Relaxed structures: B

In pure B, one B atom in 48 (7-fold site) was replaced by O, P or S. All runs used one cell of 48 atoms, in which the atoms and the lattice relaxed.

O substituting for B (7-fold site) in B (R-3m), 1 in 48, spin-polarized, relaxed in r2SCAN:
48
Lattice="-0.0381 5.6914 4.2195 -4.9479 -2.8127 4.2195 4.9036 -2.8311 4.1556" pbc="T T T"
B -1.008 -0.692 1.78
B 0.968 -0.559 1.81
B 0.095 1.219 1.78
B -1.574 -0.982 3.424
B 0.064 1.854 3.424
B 1.599 -0.923 3.483
B -0.825 -0.575 4.843
B 0.085 1.002 4.843
B 2.47 -3.251 4.904
B 4.05 -0.513 4.904
B -2.531 -3.213 4.952
B 0.913 -0.527 4.952
B -4.035 -0.367 4.963
B -1.7 3.679 4.963
B 1.517 3.799 4.952
O -1.257 0.726 5.372
B -1.071 -3.394 5.997
B 1.013 -3.311 5.981
B -0.052 -1.655 6.027
B 3.374 0.778 5.981
B 1.407 0.872 6.027
B 2.404 2.625 5.997
B -3.593 1.084 6.052
B -2.735 2.57 6.052
B -2.512 -2.587 6.625
B 2.514 -2.569 6.566
B 3.482 -0.893 6.566
B 1.407 -0.813 6.613
B -3.435 -0.646 6.617
B -1.158 3.298 6.617
B 0.984 3.469 6.625
B -1.526 -0.882 6.696
B 0.001 1.762 6.696
B -1.61 -3.739 7.672
B 1.584 -3.642 7.657
B -0.062 -0.961 7.686
B 3.946 0.45 7.657
B 0.801 0.534 7.686
B -4.147 0.606 7.708
B -2.598 3.288 7.708
B 2.433 3.263 7.672
B -0.904 0.522 7.767
B -0.133 -1.771 9.16
B -1.681 0.97 9.163
B 1.467 1.001 9.16
B -0.211 -1.135 10.831
B -1.075 0.62 10.825
B 0.878 0.751 10.831

O substituting for B (7-fold site) in B (R-3m), 1 in 48, spin-polarized, relaxed in PBEsol:
48
Lattice="-0.0383 5.6632 4.2124 -4.9237 -2.7984 4.2124 4.8792 -2.817 4.148" pbc="T T T"
B -0.994 -0.673 1.776
B 0.96 -0.554 1.805
B 0.086 1.197 1.776
B -1.565 -0.97 3.417
B 0.058 1.841 3.417
B 1.584 -0.915 3.471
B -0.824 -0.577 4.845
B 0.088 1.002 4.845
B -2.517 -3.192 4.948
B 2.454 -3.229 4.899
B 0.916 -0.529 4.95
B 4.023 -0.511 4.899
B 1.506 3.776 4.948
B -4.018 -0.371 4.958
B -1.687 3.665 4.958
O -1.259 0.727 5.38
B -1.056 -3.37 5.986
B 0.996 -3.294 5.969
B -0.045 -1.654 6.015
B 3.35 0.784 5.969
B 1.409 0.866 6.015
B -3.569 1.07 6.041
B -2.711 2.556 6.041
B 2.39 2.6 5.986
B -2.502 -2.558 6.614
B 2.497 -2.549 6.556
B 3.456 -0.888 6.556
B 1.417 -0.818 6.608
B -3.412 -0.659 6.607
B -1.135 3.285 6.607
B 0.964 3.446 6.614
B -1.52 -0.874 6.674
B -0.003 1.754 6.674
B 1.569 -3.626 7.641
B 3.925 0.454 7.641
B -1.602 -3.715 7.655
B -0.06 -0.961 7.667
B -0.902 0.521 7.745
B 0.802 0.533 7.667
B -4.123 0.603 7.691
B 2.416 3.245 7.655
B -2.583 3.269 7.691
B -0.134 -1.758 9.146
B -1.671 0.965 9.149
B 1.456 0.995 9.146
B -0.205 -1.115 10.812
B -1.07 0.617 10.807
B 0.863 0.735 10.812

P substituting for B (7-fold site) in B (R-3m), 1 in 48, relaxed in r2SCAN:
48
Lattice="0.0703 5.7894 4.1788 -4.9786 -2.9556 4.1788 4.8814 -2.8183 4.158" pbc="T T T"
B 1.017 -0.587 1.747
B -1.056 -0.492 1.805
B -0.102 1.161 1.805
B 1.563 -0.902 3.42
B -1.634 -0.904 3.473
B -0.034 1.867 3.473
B -2.498 -3.356 4.874
B 2.373 -3.222 4.896
B -4.163 -0.692 4.903
B -0.893 -0.544 4.922
B 0.846 -0.489 4.881
B 3.977 -0.444 4.896
B 0.024 1.046 4.922
B 1.657 3.841 4.874
B -1.482 3.952 4.903
B 0.919 -3.486 5.946
B -3.581 0.536 5.941
B 3.478 0.947 5.946
P -1.787 1.032 5.892
B -2.255 2.834 5.941
B -1.073 -3.528 5.963
B 0.05 -1.704 5.964
B 1.501 0.809 5.964
B 2.519 2.694 5.963
B -2.526 -2.685 6.549
B 1.062 3.53 6.549
B 2.314 -2.609 6.58
B -3.599 -1.052 6.574
B -1.405 -0.99 6.568
B 1.476 -0.852 6.577
B 3.416 -0.699 6.58
B 0.155 1.712 6.568
B -0.889 3.643 6.574
B -1.679 -3.849 7.622
B 1.49 -3.84 7.615
B -0.011 -1.036 7.622
B -4.061 0.387 7.625
B -0.878 0.507 7.62
B 0.892 0.528 7.622
B 4.07 0.63 7.615
B -2.366 3.324 7.625
B 2.494 3.378 7.622
B -0.063 -1.912 9.055
B -1.578 0.911 9.085
B 1.624 1.011 9.055
B 0.001 -1.231 10.702
B 1.066 0.615 10.702
B -1.019 0.588 10.755

P substituting for B (7-fold site) in B (R-3m), 1 in 48, relaxed in PBEsol:
48
Lattice="0.0678 5.7602 4.1723 -4.9545 -2.9388 4.1723 4.8625 -2.8073 4.1536" pbc="T T T"
B 1.002 -0.578 1.746
B -1.042 -0.489 1.804
B -0.097 1.147 1.804
B 1.556 -0.898 3.413
B -1.621 -0.897 3.465
B -0.033 1.852 3.465
B -2.485 -3.336 4.872
B 2.367 -3.201 4.895
B -4.143 -0.691 4.897
B -0.886 -0.547 4.918
B 0.85 -0.491 4.881
B 3.955 -0.449 4.895
B 0.03 1.041 4.918
B 1.647 3.82 4.872
B -1.473 3.933 4.897
B 0.914 -3.466 5.94
B -3.571 0.539 5.93
B 3.458 0.941 5.94
P -1.778 1.027 5.877
B -2.252 2.824 5.93
B -1.055 -3.504 5.953
B 0.045 -1.708 5.955
B 1.502 0.815 5.955
B 2.507 2.666 5.953
B -2.511 -2.667 6.54
B 1.054 3.508 6.54
B 2.312 -2.586 6.575
B -3.567 -1.048 6.565
B -1.413 -0.993 6.561
B 1.47 -0.849 6.568
B 3.396 -0.709 6.575
B 0.153 1.72 6.561
B -0.876 3.613 6.565
B -1.663 -3.83 7.606
B 1.486 -3.819 7.602
B -0.011 -1.034 7.606
B -4.039 0.388 7.611
B -0.875 0.505 7.604
B 0.89 0.526 7.606
B 4.05 0.623 7.602
B -2.356 3.304 7.611
B 2.485 3.355 7.606
B -0.064 -1.901 9.044
B 1.614 1.006 9.044
B -1.566 0.904 9.074
B 0.003 -1.213 10.688
B -1.003 0.579 10.739
B 1.052 0.603 10.688

S substituting for B (7-fold site) in B (R-3m), 1 in 48, relaxed in r2SCAN:
48
Lattice="-0.0809 5.7396 4.1775 -5.0111 -2.7998 4.1775 5.0542 -2.918 4.1486" pbc="T T T"
B -1.029 -0.67 1.765
B 1.047 -0.605 1.817
B 0.066 1.226 1.765
B -1.59 -0.956 3.421
B 0.033 1.855 3.421
B 1.699 -0.981 3.455
B -0.702 -0.681 4.811
B 0.239 0.948 4.811
B 2.591 -3.314 4.873
B -2.533 -3.238 4.899
B 1.021 -0.589 4.928
B 4.165 -0.587 4.873
B -4.135 -0.304 4.914
B -1.804 3.733 4.914
B 1.538 3.812 4.899
S -1.415 0.817 5.744
B -1.043 -3.465 5.925
B 2.48 2.636 5.925
B 1.139 -3.326 5.957
B 0.068 -1.758 5.977
B 3.45 0.676 5.957
B 1.556 0.82 5.977
B -3.794 1.191 6.023
B -2.929 2.69 6.023
B 2.658 -2.614 6.544
B -1.495 -1.053 6.543
B 3.593 -0.995 6.544
B -3.596 -0.566 6.546
B 0.164 1.821 6.543
B -1.308 3.398 6.546
B -2.442 -2.642 6.564
B 1.464 -0.845 6.598
B 1.067 3.435 6.564
B -1.559 -3.8 7.598
B 1.697 -3.667 7.636
B -0.041 -0.993 7.624
B 4.024 0.364 7.636
B -0.904 0.522 7.584
B 0.839 0.532 7.624
B -4.267 0.651 7.649
B 2.512 3.251 7.598
B -2.697 3.369 7.649
B -1.702 0.983 9.002
B -0.121 -1.801 9.093
B 1.5 1.005 9.093
B -1.048 0.605 10.7
B -0.253 -1.173 10.766
B 0.889 0.806 10.766

S substituting for B (7-fold site) in B (R-3m), 1 in 48, relaxed in PBEsol:
48
Lattice="-0.0731 5.7102 4.1743 -4.9817 -2.7918 4.1743 5.0084 -2.8916 4.1383" pbc="T T T"
B -1.009 -0.666 1.761
B 1.02 -0.589 1.809
B 0.072 1.207 1.761
B -1.574 -0.953 3.414
B 1.674 -0.966 3.447
B 0.038 1.84 3.414
B -0.7 -0.677 4.808
B 0.236 0.944 4.808
B 2.559 -3.287 4.868
B -2.524 -3.218 4.897
B 1.018 -0.588 4.933
B 4.126 -0.573 4.868
B -4.102 -0.31 4.916
B -1.783 3.708 4.916
B 1.525 3.795 4.897
S -1.437 0.83 5.708
B -1.036 -3.433 5.916
B 1.107 -3.306 5.947
B 3.416 0.695 5.947
B 2.455 2.614 5.916
B 0.056 -1.748 5.974
B 1.542 0.826 5.974
B -3.758 1.169 6.023
B -2.891 2.67 6.023
B 2.626 -2.591 6.531
B -1.501 -1.028 6.527
B 3.557 -0.978 6.531
B -3.542 -0.595 6.545
B 0.14 1.814 6.527
B -1.256 3.365 6.545
B -2.449 -2.618 6.556
B 1.47 -0.849 6.594
B 1.043 3.43 6.556
B -1.559 -3.774 7.584
B 1.671 -3.643 7.62
B -0.05 -0.984 7.608
B 3.99 0.374 7.62
B -0.918 0.53 7.56
B 0.827 0.535 7.608
B -4.231 0.638 7.639
B 2.489 3.238 7.584
B -2.669 3.345 7.639
B -1.694 0.978 8.996
B -0.13 -1.781 9.084
B 1.477 1.003 9.084
B -1.048 0.605 10.686
B -0.253 -1.148 10.757
B 0.867 0.793 10.757
